Computed properties of ScAgSe2 (P2/m)

ScAgSe2 was built from YAgS2 (P2/m) by replacing S by Se, then replacing Y by Sc.

We optimised the atoms and lattice with plane-wave r2SCAN in our DFT code, keeping the symmetry. We then ran the hybrid HSE06 (VASP) on the result. For comparison we relaxed it with PBEsol (our DFT code) and the machine-learned potential PET-OMat-S.

Computing times, on virtual CPUs of a shared AMD EPYC server
Method | k-points | One run
r2SCAN (our DFT code) | 5×9×5 | 95 s on 1 CPU
r2SCAN (VASP) | 5×9×5 | not given
PBEsol (our DFT code) | 5×9×5 | 53 s on 1 CPU
LAK (VASP) | 5×9×5 | not given
TASK (VASP) | 5×9×5 | not given
HSE06 (VASP) | 3×5×3 | not given
PET-OMat-S | n/a | 1.1 s on 1 CPU
One run is the wall time to compute the 8-atom cell from scratch, at fixed geometry with those k-points, plus any analysis of its bands, orbitals and charges, which differs between methods.

The crystal is monoclinic (P2/m). Its primitive cell in extended XYZ format, in Å:
8
Lattice="7.0577 0 -0.0015 0 3.9625 0 -0.1351 0 6.8064" pbc="T T T"
Se 1.419 0 2.292
Se 5.504 0 4.513
Se 1.395 1.981 5.729
Se 5.528 1.981 1.076
Sc 0 0 0
Sc -0.068 1.981 3.403
Ag 2.952 0 4.788
Ag 3.971 0 2.017

Sc has 6 Se at 2.70 to 2.75 Å.

Property | r2SCAN | HSE06 | PBEsol | PET-OMat-S
Band gap (eV) | 1.27 | 1.91 | 0.81 | n/a
Formation energy (eV/atom) | −1.269 | n/a | −1.064 | −1.077
Volume per atom (Å³) | 23.79 | n/a | 22.84 | 24.28
Bulk modulus (GPa) | n/a | n/a | 59 | 50
Harmonic-mean electron mass (m_e) | 0.765 | n/a | 0.586 | n/a
Harmonic-mean hole mass (m_e) | 0.32 | n/a | 0.29 | n/a
Shear modulus (GPa) | n/a | n/a | 21 | 17
Debye temperature from elasticity (K) | n/a | n/a | 227 | 208
Highest TO phonon at Γ (cm⁻¹) | n/a | n/a | 266 | 256

In r2SCAN the gap is indirect; the valence edge is mainly Se p; the conduction edge is mainly Sc d.

At 0 K, PBEsol finds no imaginary vibration at the zone centre, though PET-OMat-S finds a vibration that is very soft or unstable.